Relaxed structures: Al2CoCu2

In Al2CoCu2, every Co atom was replaced by Fe, Ni or Ru. Each began in the structure of Al2CoCu2, and the atoms and the lattice relaxed within its symmetry.

Al2CoCu2 (I4/mmm), spin-polarized, unstable to distortion according to a learned potential, relaxed in r2SCAN (VASP):
{"group": "I4/mmm", "cell": {"a": 2.921, "c": 13.995}, "sites": [["Al", "4e", 0, 0, 0.4032], ["Co", "2a", 0, 0, 0], ["Cu", "4e", 0, 0, 0.1996]]}

Al2FeCu2 (I4/mmm), relaxed in r2SCAN (VASP):
{"group": "I4/mmm", "cell": {"a": 2.897, "c": 14.223}, "sites": [["Al", "4e", 0, 0, 0.4063], ["Cu", "4e", 0, 0, 0.1986], ["Fe", "2a", 0, 0, 0]]}

Al2NiCu2 (I4/mmm), relaxed in r2SCAN (VASP):
{"group": "I4/mmm", "cell": {"a": 2.938, "c": 13.974}, "sites": [["Al", "4e", 0, 0, 0.4012], ["Cu", "4e", 0, 0, 0.2005], ["Ni", "2a", 0, 0, 0]]}

Al2RuCu2 (I4/mmm), relaxed in r2SCAN (VASP):
{"group": "I4/mmm", "cell": {"a": 3.01, "c": 14.062}, "sites": [["Al", "4e", 0, 0, 0.3999], ["Cu", "4e", 0, 0, 0.2021], ["Ru", "2a", 0, 0, 0]]}

Al2RuCu2 (I4/mmm), held on the lattice of Al2CoCu2, relaxed in PBEsol (VASP):
{"group": "I4/mmm", "cell": {"a": 2.926, "c": 13.836}, "sites": [["Al", "4e", 0, 0, 0.3982], ["Cu", "4e", 0, 0, 0.2022], ["Ru", "2a", 0, 0, 0]]}

Al2RuCu2 (I4/mmm), held on the lattice of Al2CoCu2, relaxed in r2SCAN (VASP):
{"group": "I4/mmm", "cell": {"a": 2.92, "c": 13.995}, "sites": [["Al", "4e", 0, 0, 0.3989], ["Cu", "4e", 0, 0, 0.2019], ["Ru", "2a", 0, 0, 0]]}
